Relaxed structures: CrWB2

Films of CrWB2 with (010) faces were cut to different thicknesses. Each has the bulk's composition, and bare surfaces. Indices refer to the conventional cell of the ordered crystal (Amm2). The in-plane lattice was held at the bulk's, and all atoms relaxed.

The (010) surface of CrWB2 (Amm2), 4.5 Å film, relaxed in LDA (Quantum ESPRESSO) (doubtful):
12
Lattice="2.9709 0 0 0 8.1009 0 0 0 16.0289" pbc="T T F"
B 1.485 0.386 6.561
W 0 5.287 6.579
B 0 7.585 6.554
Cr 1.485 2.924 6.689
W 0 1.222 8.014
B 0 3.529 8.014
B 1.485 4.569 8.014
Cr 1.485 6.921 8.014
Cr 1.485 2.924 9.339
W 0 5.287 9.449
B 1.485 0.386 9.468
B 0 7.585 9.475

The (010) surface of CrWB2 (Amm2), 4.5 Å film, relaxed in PBE (CP2K) (doubtful):
12
Lattice="3.0044 0 0 0 8.1863 0 0 0 16.0289" pbc="T T F"
B 1.502 0.389 6.542
B 0 7.674 6.52
W 0 5.348 6.567
Cr 1.502 2.954 6.66
W 0 1.225 8.014
B 0 3.56 8.014
B 1.502 4.613 8.014
Cr 1.502 6.989 8.014
Cr 1.502 2.954 9.368
B 1.502 0.389 9.487
W 0 5.348 9.462
B 0 7.674 9.509

The (010) surface of CrWB2 (Amm2), 6.1 Å film, relaxed in LDA (Quantum ESPRESSO) (doubtful):
16
Lattice="2.9709 0 0 0 8.1009 0 0 0 17.5433" pbc="T T F"
B 1.485 0.305 6.494
B 0 7.539 6.53
W 0 5.283 6.611
Cr 1.485 2.958 6.71
W 0 1.227 7.898
B 0 3.557 8.028
B 1.485 4.59 8.054
Cr 1.485 6.946 8.069
B 1.485 0.54 9.489
Cr 1.485 2.895 9.474
B 0 7.607 9.515
W 0 5.278 9.645
Cr 1.485 7.008 10.833
W 0 1.233 10.932
B 0 3.488 11.013
B 1.485 4.355 11.049

The (010) surface of CrWB2 (Amm2), 6.1 Å film, relaxed in PBE (CP2K) (doubtful):
16
Lattice="3.0044 0 0 0 8.1863 0 0 0 17.5433" pbc="T T F"
B 1.502 0.312 6.466
B 0 7.63 6.483
W 0 5.348 6.583
Cr 1.502 2.975 6.669
W 0 1.229 7.892
B 0 3.593 8.007
B 1.502 4.638 8.033
Cr 1.502 7.02 8.066
B 1.502 0.545 9.51
Cr 1.502 2.926 9.477
B 0 7.686 9.536
W 0 5.322 9.652
Cr 1.502 7.068 10.874
W 0 1.255 10.96
B 0 3.537 11.061
B 1.502 4.405 11.078

The (010) surface of CrWB2 (Amm2), 7.6 Å film, relaxed in LDA (Quantum ESPRESSO) (doubtful):
20
Lattice="2.9709 0 0 0 8.1009 0 0 0 19.0578" pbc="T T F"
B 1.485 0.343 6.523
B 0 7.568 6.54
W 0 5.304 6.581
Cr 1.485 2.893 6.69
W 0 1.218 7.944
B 0 3.524 7.995
B 1.485 4.545 7.984
Cr 1.485 6.953 8.1
B 1.485 0.506 9.529
Cr 1.485 2.928 9.529
W 0 5.27 9.529
B 0 7.611 9.529
Cr 1.485 6.953 10.957
W 0 1.218 11.114
B 0 3.524 11.062
B 1.485 4.545 11.074
Cr 1.485 2.893 12.368
B 1.485 0.343 12.535
W 0 5.304 12.477
B 0 7.568 12.518

The (010) surface of CrWB2 (Amm2), 7.6 Å film, relaxed in PBE (CP2K) (doubtful):
20
Lattice="3.0044 0 0 0 8.1863 0 0 0 19.0578" pbc="T T F"
B 1.502 0.341 6.48
W 0 5.368 6.545
B 0 7.658 6.476
Cr 1.502 2.924 6.639
W 0 1.222 7.918
B 0 3.561 7.969
B 1.502 4.595 7.96
Cr 1.502 7.021 8.083
B 1.502 0.517 9.529
Cr 1.502 2.953 9.529
W 0 5.316 9.529
B 0 7.695 9.529
Cr 1.502 7.021 10.975
W 0 1.222 11.14
B 0 3.561 11.089
B 1.502 4.595 11.097
Cr 1.502 2.924 12.419
W 0 5.368 12.513
B 1.502 0.341 12.578
B 0 7.658 12.582

The (010) surface of CrWB2 (Amm2), 9.1 Å film, relaxed in LDA (Quantum ESPRESSO) (doubtful):
24
Lattice="2.9709 0 0 0 8.1009 0 0 0 20.5722" pbc="T T F"
B 1.485 0.331 6.515
B 0 7.563 6.533
W 0 5.297 6.59
Cr 1.485 2.895 6.708
W 0 1.214 7.931
B 0 3.529 8.008
B 1.485 4.552 8.004
Cr 1.485 6.943 8.089
B 1.485 0.49 9.503
Cr 1.485 2.927 9.53
W 0 5.275 9.549
B 0 7.588 9.53
W 0 1.225 11.024
B 0 3.538 11.042
Cr 1.485 6.978 11.042
B 1.485 4.541 11.069
Cr 1.485 2.892 12.483
B 1.485 0.502 12.568
W 0 5.265 12.641
B 0 7.579 12.564
Cr 1.485 6.945 13.865
W 0 1.246 13.982
B 0 3.513 14.04
B 1.485 4.382 14.057

The (010) surface of CrWB2 (Amm2), 9.1 Å film, relaxed in PBE (CP2K) (doubtful):
24
Lattice="3.0044 0 0 0 8.1863 0 0 0 20.5722" pbc="T T F"
B 1.502 0.331 6.461
W 0 5.365 6.542
B 0 7.654 6.455
Cr 1.502 2.923 6.642
W 0 1.218 7.893
B 0 3.567 7.966
B 1.502 4.602 7.966
Cr 1.502 7.013 8.066
B 1.502 0.5 9.495
Cr 1.502 2.951 9.514
W 0 5.323 9.535
B 0 7.671 9.52
W 0 1.229 11.037
B 0 3.578 11.052
B 1.502 4.593 11.078
Cr 1.502 7.045 11.059
Cr 1.502 2.92 12.506
B 1.502 0.509 12.606
B 0 7.66 12.606
W 0 5.311 12.679
Cr 1.502 7.016 13.93
W 0 1.272 14.03
B 0 3.561 14.117
B 1.502 4.424 14.112
